PbMnO2 (R-3m)

The starting structure is that of SrHgO2 (P3221), with Hg replaced by Mn, and Sr replaced by Pb.

Method
VASP relaxed the atoms and the lattice in PBE+U, with PBE PAW potentials (O, Mn_pv, Pb_d), a 520 eV cutoff, Gaussian smearing of 0.05 eV, U = 3.9 eV on Mn d and 6×4×1 k-points along the computed cell's own vectors. r2SCAN was run once at that geometry, with no U, from the same starting spins. The spins are collinear and spin–orbit coupling is left out, so no moment has an orbital part. An atom's moment is the part within a sphere round it, so the atoms' moments needn't add up to the cell's. In a test, such moments on V to Ni lay typically 0.2 to 0.4 μB from measured ordered moments. In a test, a search of spin orders like the one below ended with antiparallel spins for three in four known antiferromagnets, and with parallel ones for seven in eight ferromagnets.

Computing times, on virtual CPUs of a shared Intel Xeon server
Method | k-points | Work | Runs | Total CPU time
PBE+U (VASP) | 6×4×1 | 1 cell of 24 atoms, relaxed | 31 | 17 h
r2SCAN (VASP) | 6×4×1 | 1 cell of 24 atoms, fixed geometry | 1 | 69 min
A total includes any relaxation, mostly from another method's geometry, and further runs for band edges, spin states, other properties or references, whose cells and meshes can differ.

The PBE+U formation energy is against the pure elements, each relaxed by the same method but with no U on Mn. It includes the fitted corrections of Wang et al. (2021) that the Materials Project uses: −0.687 eV for each O and −1.668 eV for each Mn. In a test on known compounds, such values lay typically 0.05 eV per atom from measured enthalpies, and over 0.18 in one case of ten. It doesn't show whether the crystal is stable against other compounds.

Structure
The crystal is trigonal (R-3m). Its 24-atom cell in extended XYZ format, in Å:
24
Lattice="3.4111 0 0 0 5.5861 -1.9243 0 -5.5307 20.2259" pbc="T T T"
O 1.137 -2.191 17.828
O 1.137 -2.209 11.727
O 2.843 0.565 4.664
O 2.843 3.196 6.254
O 1.137 0.384 1.116
O 2.843 -2.372 14.279
O 2.843 -4.984 18.79
O 2.843 0.584 10.765
O 1.137 3.358 3.702
O 1.137 0.403 7.216
O 2.843 3.177 0.153
O 1.137 0.421 13.317
Mn 1.137 1.862 -0.641
Mn 2.843 -0.913 6.421
Mn 1.137 -3.687 13.484
Mn 2.843 4.655 -1.604
Mn 1.137 1.881 5.459
Mn 2.843 -0.894 12.522
Pb 1.137 -0.922 3.371
Pb 2.843 -3.678 16.534
Pb 1.137 -0.903 9.472
Pb 2.843 1.871 2.409
Pb 1.137 -0.885 15.572
Pb 2.843 1.89 8.509

Spin moments in μB, in the same order of atoms:
PBE+U: −0.02 −0.02 0.02 0.02 −0.02 0.02 0.02 0.02 −0.02 −0.02 0.02 −0.02 4.60 −4.60 4.60 −4.60 4.60 −4.60 0.03 −0.03 0.03 −0.03 0.03 −0.03
r2SCAN: −0.03 −0.03 0.03 0.03 −0.03 0.03 0.03 0.03 −0.03 −0.03 0.03 −0.03 4.51 −4.51 4.51 −4.51 4.51 −4.51 0.04 −0.04 0.04 −0.04 0.04 −0.04

Results
Net spin moment of the 24-atom cell: PBE+U gives 0.00 μB, r2SCAN gives 0.00 μB
Formation energy: PBE+U gives −1.535 eV/atom
Volume: PBE+U gives 14.55 Å³ per atom

In PBE+U the state given has antiparallel spins that cancel, and a gap at the computed k-points. Its spins started with sizes of 5 μB on Mn. The cell was doubled to hold this order. The crystal was first relaxed from a start with parallel spins, and two other patterns of signs were then tried at that geometry. The lower lay 34 meV per atom of Mn below the first state, so it was relaxed in its turn and is the one given. The first had parallel spins, with a net moment of 27.59 μB for this cell. An order that wasn't tried may lie lower. The relaxation kept the symmetry of the atoms and their starting spins. Any distortions of under 0.02 Å were then averaged out. The crystal started in the space group P3221 and ended in R-3m. That change may belong to this one state at 0 K, and need not be seen in a sample.